Tetragonal ZrVO4 from first principles

ZrVO4 was built from HfTiO4 (P-4m2; itself made from HfO2 by substitution) by replacing Ti by Nb, then replacing Hf by Zr, then replacing Nb by V.

Method
PBEsol: plane-wave DFT (VASP), gave the structure
PET-OMat-S: machine-learned potential, relaxed for itself

Computing times, on virtual CPUs of a shared server
Method | k-points | One run
PBEsol (VASP) | 11×11×8 | 4.7 min on 1 CPU
PET-OMat-S | n/a | under 1 s on 1 CPU
One run is the wall time to compute the 6-atom cell from scratch, at fixed geometry with those k-points, plus any analysis of its bands, orbitals and charges, which differs between methods.

A machine-learned potential finds that this structure, once disturbed, distorts and gains at least 105 meV per atom. PBEsol often misses the gap of magnetic compounds like this one. Bulk ZrVO4 was computed with parallel spins. At its relaxed geometry under PBEsol, the lower of two antiparallel starts ends within 15 meV per magnetic atom, so the true order is left open.

Structure
The crystal is tetragonal, P-4m2 (No. 115), with a = 3.456 Å, c = 5.072 Å. Its sites are O 2g (0, 1/2, 0.294), 2g (1/2, 0, 0.177); V 1a (0, 0, 0); Zr 1c (1/2, 1/2, 1/2). Zr has 8 O at 2.02 to 2.38 Å; V has 8 O at 1.95 to 2.28 Å.

Properties
Method | Formation energy (eV/atom) | Spin moment per atom (μB) | Volume per atom (Å³)
PBEsol | −2.805 | 0.17 | 10.10
PET-OMat-S | n/a | n/a | 10.66

It has no band gap in PBEsol.

Stability
At 0 K, PET-OMat-S finds it unstable, with imaginary vibration at the zone centre (down to 86i cm⁻¹).